Relaxed structures: SiS2

In SiS2, one Si atom in 12 was replaced by Pd or Pt. All runs used one cell of 36 atoms, in which the atoms and the lattice relaxed.

Pd substituting for Si in SiS2 (P21/c), 1 in 12, relaxed in r2SCAN+D3(BJ) (doubtful: the cells may differ in a second way, such as a distortion that only some of them made, so their differences needn't come from the stated change):
36
Lattice="7.5599 0.0011 -5.5741 1.2496 -7.7375 -5.735 -4.9082 7.6186 -5.6996" pbc="T T T"
S 1.82 -1.028 -14.161
Si 2.082 -1.012 -12.02
S 1.278 0.863 -11.398
S 1.097 -2.77 -11.334
S 4.065 -0.823 -11.26
S -2.597 -0.726 -11.299
S 4.243 2.837 -11.257
S 1.029 4.78 -11.225
Si 3.261 1.053 -10.624
Pd -3.726 1.046 -10.336
Si 1.33 -2.895 -9.205
Si 1.442 4.884 -9.141
S 7.248 -5.016 -8.732
S 0.414 -4.763 -8.728
S 6.518 -1.391 -8.482
S 0.407 -1.118 -8.509
S 3.512 1.031 -8.51
S -2.239 1.115 -8.515
S 0.608 3.05 -8.452
S -2.772 4.702 -8.47
S 3.434 4.664 -8.398
S 3.261 -3.243 -8.343
Si 2.325 -5.121 -7.847
Si -3.309 2.728 -7.798
Si 2.605 2.803 -7.755
Si 0.72 -1.088 -6.401
Si 6.774 -1.059 -6.375
S 5.79 0.757 -6.012
S 2.562 -5.094 -5.741
S -0.211 -2.872 -5.722
S 2.707 -0.882 -5.663
S -0.09 0.775 -5.746
S 2.883 2.746 -5.638
Si 1.895 0.975 -4.986
Si 0.19 -2.945 -3.633
S 2.11 0.916 -2.866

Pd substituting for Si in SiS2 (P21/c), 1 in 12, relaxed in rVV10 (doubtful: the cells may differ in a second way, such as a distortion that only some of them made, so their differences needn't come from the stated change):
36
Lattice="7.5535 0.0032 -5.6631 1.2705 -7.7977 -5.794 -4.8602 7.6811 -5.7341" pbc="T T T"
S 1.825 -1.03 -14.326
Si 2.089 -1.018 -12.16
S 1.093 -2.799 -11.464
S 1.286 0.881 -11.521
S -2.497 -0.759 -11.409
S 4.099 -0.829 -11.392
S 4.29 2.878 -11.362
S 1.048 4.807 -11.36
Si 3.293 1.068 -10.733
Pd -3.638 1.056 -10.424
Si 1.351 -2.912 -9.311
Si 1.455 4.926 -9.25
S 7.241 -5.064 -8.85
S 0.453 -4.808 -8.799
S 6.496 -1.396 -8.618
S 0.411 -1.115 -8.607
S 3.551 1.029 -8.595
S -2.157 1.117 -8.551
S 3.32 -3.24 -8.459
S 0.623 3.072 -8.539
S -2.704 4.747 -8.536
S 3.473 4.714 -8.492
Si 2.4 -5.144 -7.915
Si -3.241 2.752 -7.837
Si 2.645 2.83 -7.83
Si 0.728 -1.095 -6.474
Si 6.77 -1.078 -6.486
S 5.775 0.757 -6.11
S 2.646 -5.101 -5.789
S -0.213 -2.905 -5.796
S -0.078 0.788 -5.786
S 2.742 -0.895 -5.726
S 2.929 2.784 -5.688
Si 1.937 0.986 -5.024
Si 0.187 -2.973 -3.682
S 2.168 0.924 -2.879

Pd substituting for Si in SiS2 (P21/c), 1 in 12, relaxed in HSE06+D3(BJ) (doubtful: the cells may differ in a second way, such as a distortion that only some of them made, so their differences needn't come from the stated change):
36
Lattice="7.3958 -0.0171 -5.5122 1.2314 -7.6032 -5.6847 -4.8164 7.4762 -5.6315" pbc="T T T"
Pd 3.7 0.96 -15.677
S 1.785 -0.979 -14.066
Si 2.03 -1.004 -11.924
S 1.048 -2.761 -11.261
S 1.225 0.854 -11.279
S -2.531 -0.719 -11.18
S 3.992 -0.841 -11.136
S 4.17 2.809 -11.097
S 0.976 4.645 -11.146
Si 3.195 1.025 -10.486
Si 1.302 -2.862 -9.139
Si 1.409 4.787 -9.078
S 7.058 -4.951 -8.6
S 0.387 -1.082 -8.464
S 6.362 -1.344 -8.442
S -2.191 1.048 -8.383
S 3.445 0.967 -8.382
S 0.574 2.978 -8.355
S -2.697 4.627 -8.401
S 3.385 4.59 -8.313
S 3.21 -3.199 -8.246
Si 2.273 -5.064 -7.734
Si -3.236 2.678 -7.687
Si 2.559 2.746 -7.642
Si 0.696 -1.08 -6.366
Si 6.617 -1.048 -6.343
S 5.648 0.76 -5.96
S -0.233 -2.864 -5.706
S -0.105 0.769 -5.683
S 2.513 -5.053 -5.626
S 2.67 -0.896 -5.609
S 2.84 2.725 -5.535
Si 1.867 0.946 -4.906
Si 0.181 -2.896 -3.628
S -0.848 2.888 -2.954
S 2.086 0.851 -2.796

Pt substituting for Si in SiS2 (P21/c), 1 in 12, relaxed in r2SCAN+D3(BJ):
36
Lattice="7.589 0.0953 -5.6035 1.2406 -7.9603 -5.6578 -4.731 7.851 -5.5989" pbc="T T T"
Si 2.161 -1.049 -11.931
S 1.383 0.856 -11.352
S 4.389 2.82 -11.264
S 1.149 -2.776 -11.199
S 4.162 -0.822 -11.229
S 1.119 4.888 -11.16
Pt -3.072 1.11 -10.696
Si 3.375 1.069 -10.611
Si 1.444 -2.854 -9.087
Si 1.518 4.973 -9.058
S 6.925 -4.779 -8.582
S 0.63 -4.746 -8.506
S 3.644 1.101 -8.486
S -2.253 1.273 -8.531
S 3.511 -6.802 -8.433
S 3.441 -3.115 -8.381
S 6.52 -1.17 -8.438
S 0.509 -1.08 -8.379
S 0.699 3.118 -8.391
S 3.522 4.738 -8.36
S 0.627 6.792 -8.388
S -2.733 4.829 -8.277
Si 2.616 -4.989 -7.754
Si -3.405 2.851 -7.785
Si 2.707 2.863 -7.738
Si 6.751 -1.207 -6.33
Si 0.788 -1.04 -6.261
S 5.97 0.684 -5.736
S 2.905 -4.956 -5.623
S -0.177 -2.824 -5.631
S -0.006 0.843 -5.628
S 3.004 2.796 -5.622
S 2.77 -0.828 -5.497
S -3.68 6.916 -5.47
Si 1.988 1.069 -4.897
Si 0.045 -2.935 -3.514

Pt substituting for Si in SiS2 (P21/c), 1 in 12, relaxed in rVV10:
36
Lattice="7.5888 0.0991 -5.6975 1.2626 -8.0155 -5.7185 -4.6732 7.8993 -5.6192" pbc="T T T"
Si 2.188 -1.048 -12.068
S 1.415 0.88 -11.462
S 4.455 2.859 -11.356
S 1.153 -2.796 -11.337
S 4.212 -0.833 -11.345
S 1.149 4.907 -11.284
Pt -2.918 1.08 -10.769
Si 3.431 1.083 -10.704
Si 1.458 -2.867 -9.201
Si 1.546 5.013 -9.158
S 6.916 -4.817 -8.696
S 0.652 -4.785 -8.597
S 6.521 -1.167 -8.578
S 3.705 1.1 -8.553
S 3.573 -6.854 -8.505
S 3.484 -3.119 -8.493
S 0.51 -1.072 -8.482
S -2.166 1.245 -8.537
S 0.728 3.139 -8.465
S 0.638 6.858 -8.491
S 3.575 4.787 -8.442
S -2.646 4.845 -8.347
Si 2.664 -5.013 -7.83
Si -3.33 2.854 -7.813
Si 2.761 2.888 -7.8
Si 6.761 -1.229 -6.447
Si 0.794 -1.046 -6.339
S 5.999 0.688 -5.823
S 2.944 -4.959 -5.672
S -0.18 -2.858 -5.711
S 0.005 0.859 -5.677
S 3.061 2.826 -5.659
S 2.801 -0.843 -5.557
S -3.574 6.894 -5.516
Si 2.025 1.078 -4.934
Si 0.046 -2.964 -3.569
